Relaxed structures: Ge3Si7

A uniaxial stress strained Ge3Si7 along [010]. Positive strain is tensile. Indices refer to the conventional cell of the ordered crystal (Imm2). On the cubic axes of the simpler crystal in which Si and Ge aren't told apart, [010] is of the type <110>. The atoms and the rest of the lattice relaxed, so that the only stress is the imposed one.

Ge3Si7 (Imm2), relaxed in HSE06:
{"group": "Imm2", "cell": {"a": 3.893, "b": 3.895, "c": 27.535}, "sites": [["Ge", "2a", 0, 0, 0.0976], ["Ge", "2b", 0, 0.5, 0.2518], ["Ge", "2b", 0, 0.5, 0.6506], ["Si", "2a", 0, 0, 0.3026], ["Si", "2a", 0, 0, 0.4982], ["Si", "2a", 0, 0, 0.7011], ["Si", "2a", 0, 0, 0.9003], ["Si", "2b", 0, 0.5, 0.047], ["Si", "2b", 0, 0.5, 0.4493], ["Si", "2b", 0, 0.5, 0.8514]]}

Ge3Si7 (Imm2), relaxed in r2SCAN+rVV10:
{"group": "Imm2", "cell": {"a": 3.886, "b": 3.888, "c": 27.45}, "sites": [["Ge", "2a", 0, 0, 0.0978], ["Ge", "2b", 0, 0.5, 0.2516], ["Ge", "2b", 0, 0.5, 0.6507], ["Si", "2a", 0, 0, 0.3024], ["Si", "2a", 0, 0, 0.4984], ["Si", "2a", 0, 0, 0.701], ["Si", "2a", 0, 0, 0.9003], ["Si", "2b", 0, 0.5, 0.0473], ["Si", "2b", 0, 0.5, 0.4494], ["Si", "2b", 0, 0.5, 0.8512]]}

Ge3Si7 (Imm2), -0.5% uniaxial strain along [010], relaxed in HSE06:
{"group": "Imm2", "cell": {"a": 3.875, "b": 3.894, "c": 27.582}, "sites": [["Ge", "2a", 0, 0, 0.2483], ["Ge", "2a", 0, 0, 0.8494], ["Ge", "2b", 0, 0.5, 0.9023], ["Si", "2a", 0, 0, 0.0508], ["Si", "2a", 0, 0, 0.453], ["Si", "2a", 0, 0, 0.6487], ["Si", "2b", 0, 0.5, 0.0996], ["Si", "2b", 0, 0.5, 0.2989], ["Si", "2b", 0, 0.5, 0.5017], ["Si", "2b", 0, 0.5, 0.6973]]}

Ge3Si7 (Imm2), -0.5% uniaxial strain along [010], relaxed in PBEsol:
{"group": "Imm2", "cell": {"a": 3.872, "b": 3.89, "c": 27.511}, "sites": [["Ge", "2a", 0, 0, 0.2483], ["Ge", "2a", 0, 0, 0.8494], ["Ge", "2b", 0, 0.5, 0.9023], ["Si", "2a", 0, 0, 0.0508], ["Si", "2a", 0, 0, 0.453], ["Si", "2a", 0, 0, 0.6487], ["Si", "2b", 0, 0.5, 0.0996], ["Si", "2b", 0, 0.5, 0.2989], ["Si", "2b", 0, 0.5, 0.5017], ["Si", "2b", 0, 0.5, 0.6973]]}

Ge3Si7 (Imm2), -0.5% uniaxial strain along [010], relaxed in r2SCAN:
{"group": "Imm2", "cell": {"a": 3.876, "b": 3.894, "c": 27.556}, "sites": [["Ge", "2a", 0, 0, 0.2485], ["Ge", "2a", 0, 0, 0.8494], ["Ge", "2b", 0, 0.5, 0.9022], ["Si", "2a", 0, 0, 0.0507], ["Si", "2a", 0, 0, 0.4528], ["Si", "2a", 0, 0, 0.6488], ["Si", "2b", 0, 0.5, 0.0996], ["Si", "2b", 0, 0.5, 0.2989], ["Si", "2b", 0, 0.5, 0.5015], ["Si", "2b", 0, 0.5, 0.6975]]}

Ge3Si7 (Imm2), -0.5% uniaxial strain along [010], relaxed in r2SCAN+rVV10:
{"group": "Imm2", "cell": {"a": 3.868, "b": 3.886, "c": 27.499}, "sites": [["Ge", "2a", 0, 0, 0.2485], ["Ge", "2a", 0, 0, 0.8494], ["Ge", "2b", 0, 0.5, 0.9021], ["Si", "2a", 0, 0, 0.0507], ["Si", "2a", 0, 0, 0.4527], ["Si", "2a", 0, 0, 0.6489], ["Si", "2b", 0, 0.5, 0.0997], ["Si", "2b", 0, 0.5, 0.299], ["Si", "2b", 0, 0.5, 0.5015], ["Si", "2b", 0, 0.5, 0.6976]]}

Ge3Si7 (Imm2), +0.5% uniaxial strain along [010], relaxed in HSE06:
{"group": "Imm2", "cell": {"a": 3.892, "b": 3.914, "c": 27.487}, "sites": [["Ge", "2a", 0, 0, 0.2518], ["Ge", "2a", 0, 0, 0.6507], ["Ge", "2b", 0, 0.5, 0.0976], ["Si", "2a", 0, 0, 0.0471], ["Si", "2a", 0, 0, 0.4493], ["Si", "2a", 0, 0, 0.8514], ["Si", "2b", 0, 0.5, 0.3026], ["Si", "2b", 0, 0.5, 0.4982], ["Si", "2b", 0, 0.5, 0.701], ["Si", "2b", 0, 0.5, 0.9003]]}

Ge3Si7 (Imm2), +0.5% uniaxial strain along [010], relaxed in PBEsol:
{"group": "Imm2", "cell": {"a": 3.888, "b": 3.91, "c": 27.408}, "sites": [["Ge", "2a", 0, 0, 0.0975], ["Ge", "2b", 0, 0.5, 0.2518], ["Ge", "2b", 0, 0.5, 0.6508], ["Si", "2a", 0, 0, 0.3026], ["Si", "2a", 0, 0, 0.4982], ["Si", "2a", 0, 0, 0.701], ["Si", "2a", 0, 0, 0.9002], ["Si", "2b", 0, 0.5, 0.0471], ["Si", "2b", 0, 0.5, 0.4494], ["Si", "2b", 0, 0.5, 0.8514]]}

Ge3Si7 (Imm2), +0.5% uniaxial strain along [010], relaxed in r2SCAN:
{"group": "Imm2", "cell": {"a": 3.893, "b": 3.915, "c": 27.461}, "sites": [["Ge", "2a", 0, 0, 0.0977], ["Ge", "2b", 0, 0.5, 0.2517], ["Ge", "2b", 0, 0.5, 0.6508], ["Si", "2a", 0, 0, 0.3024], ["Si", "2a", 0, 0, 0.4983], ["Si", "2a", 0, 0, 0.7009], ["Si", "2a", 0, 0, 0.9002], ["Si", "2b", 0, 0.5, 0.0473], ["Si", "2b", 0, 0.5, 0.4494], ["Si", "2b", 0, 0.5, 0.8513]]}

Ge3Si7 (Imm2), +0.5% uniaxial strain along [010], relaxed in r2SCAN+rVV10:
{"group": "Imm2", "cell": {"a": 3.885, "b": 3.907, "c": 27.401}, "sites": [["Ge", "2a", 0, 0, 0.0977], ["Ge", "2b", 0, 0.5, 0.2516], ["Ge", "2b", 0, 0.5, 0.6508], ["Si", "2a", 0, 0, 0.3023], ["Si", "2a", 0, 0, 0.4984], ["Si", "2a", 0, 0, 0.7009], ["Si", "2a", 0, 0, 0.9002], ["Si", "2b", 0, 0.5, 0.0474], ["Si", "2b", 0, 0.5, 0.4494], ["Si", "2b", 0, 0.5, 0.8513]]}

Ge3Si7 (Imm2), +1% uniaxial strain along [010], relaxed in HSE06:
{"group": "Imm2", "cell": {"a": 3.891, "b": 3.934, "c": 27.44}, "sites": [["Ge", "2a", 0, 0, 0.2519], ["Ge", "2a", 0, 0, 0.6508], ["Ge", "2b", 0, 0.5, 0.0975], ["Si", "2a", 0, 0, 0.0471], ["Si", "2a", 0, 0, 0.4494], ["Si", "2a", 0, 0, 0.8515], ["Si", "2b", 0, 0.5, 0.3025], ["Si", "2b", 0, 0.5, 0.4981], ["Si", "2b", 0, 0.5, 0.701], ["Si", "2b", 0, 0.5, 0.9002]]}

Ge3Si7 (Imm2), +1% uniaxial strain along [010], relaxed in PBEsol:
{"group": "Imm2", "cell": {"a": 3.887, "b": 3.93, "c": 27.356}, "sites": [["Ge", "2a", 0, 0, 0.2519], ["Ge", "2a", 0, 0, 0.6508], ["Ge", "2b", 0, 0.5, 0.0974], ["Si", "2a", 0, 0, 0.0471], ["Si", "2a", 0, 0, 0.4494], ["Si", "2a", 0, 0, 0.8515], ["Si", "2b", 0, 0.5, 0.3025], ["Si", "2b", 0, 0.5, 0.4981], ["Si", "2b", 0, 0.5, 0.701], ["Si", "2b", 0, 0.5, 0.9002]]}

Ge3Si7 (Imm2), +1% uniaxial strain along [010], relaxed in r2SCAN:
{"group": "Imm2", "cell": {"a": 3.892, "b": 3.934, "c": 27.414}, "sites": [["Ge", "2a", 0, 0, 0.0976], ["Ge", "2b", 0, 0.5, 0.2518], ["Ge", "2b", 0, 0.5, 0.6508], ["Si", "2a", 0, 0, 0.3023], ["Si", "2a", 0, 0, 0.4982], ["Si", "2a", 0, 0, 0.7009], ["Si", "2a", 0, 0, 0.9002], ["Si", "2b", 0, 0.5, 0.0473], ["Si", "2b", 0, 0.5, 0.4495], ["Si", "2b", 0, 0.5, 0.8514]]}

Ge3Si7 (Imm2), +1% uniaxial strain along [010], relaxed in r2SCAN+rVV10:
{"group": "Imm2", "cell": {"a": 3.884, "b": 3.926, "c": 27.352}, "sites": [["Ge", "2a", 0, 0, 0.2517], ["Ge", "2a", 0, 0, 0.6508], ["Ge", "2b", 0, 0.5, 0.0977], ["Si", "2a", 0, 0, 0.0474], ["Si", "2a", 0, 0, 0.4495], ["Si", "2a", 0, 0, 0.8513], ["Si", "2b", 0, 0.5, 0.3023], ["Si", "2b", 0, 0.5, 0.4983], ["Si", "2b", 0, 0.5, 0.7008], ["Si", "2b", 0, 0.5, 0.9002]]}

Ge3Si7 (Imm2), +1% uniaxial strain along [010], other dimensions held, relaxed in HSE06:
{"group": "Imm2", "cell": {"a": 3.893, "b": 3.934, "c": 27.535}, "sites": [["Ge", "2a", 0, 0, 0.0975], ["Ge", "2b", 0, 0.5, 0.2519], ["Ge", "2b", 0, 0.5, 0.6508], ["Si", "2a", 0, 0, 0.3025], ["Si", "2a", 0, 0, 0.4981], ["Si", "2a", 0, 0, 0.701], ["Si", "2a", 0, 0, 0.9002], ["Si", "2b", 0, 0.5, 0.0471], ["Si", "2b", 0, 0.5, 0.4494], ["Si", "2b", 0, 0.5, 0.8515]]}

Ge3Si7 (Imm2), +1% uniaxial strain along [010], other dimensions held, relaxed in PBEsol:
{"group": "Imm2", "cell": {"a": 3.889, "b": 3.93, "c": 27.46}, "sites": [["Ge", "2a", 0, 0, 0.2519], ["Ge", "2a", 0, 0, 0.6508], ["Ge", "2b", 0, 0.5, 0.0975], ["Si", "2a", 0, 0, 0.0471], ["Si", "2a", 0, 0, 0.4494], ["Si", "2a", 0, 0, 0.8515], ["Si", "2b", 0, 0.5, 0.3025], ["Si", "2b", 0, 0.5, 0.4981], ["Si", "2b", 0, 0.5, 0.701], ["Si", "2b", 0, 0.5, 0.9002]]}

Ge3Si7 (Imm2), +1% uniaxial strain along [010], other dimensions held, relaxed in r2SCAN:
{"group": "Imm2", "cell": {"a": 3.894, "b": 3.934, "c": 27.509}, "sites": [["Ge", "2a", 0, 0, 0.2518], ["Ge", "2a", 0, 0, 0.6508], ["Ge", "2b", 0, 0.5, 0.0976], ["Si", "2a", 0, 0, 0.0473], ["Si", "2a", 0, 0, 0.4494], ["Si", "2a", 0, 0, 0.8514], ["Si", "2b", 0, 0.5, 0.3023], ["Si", "2b", 0, 0.5, 0.4983], ["Si", "2b", 0, 0.5, 0.7009], ["Si", "2b", 0, 0.5, 0.9002]]}

Ge3Si7 (Imm2), +1% uniaxial strain along [010], other dimensions held, relaxed in r2SCAN+rVV10:
{"group": "Imm2", "cell": {"a": 3.885, "b": 3.926, "c": 27.45}, "sites": [["Ge", "2a", 0, 0, 0.0977], ["Ge", "2b", 0, 0.5, 0.2517], ["Ge", "2b", 0, 0.5, 0.6508], ["Si", "2a", 0, 0, 0.3023], ["Si", "2a", 0, 0, 0.4983], ["Si", "2a", 0, 0, 0.7009], ["Si", "2a", 0, 0, 0.9002], ["Si", "2b", 0, 0.5, 0.0474], ["Si", "2b", 0, 0.5, 0.4495], ["Si", "2b", 0, 0.5, 0.8513]]}
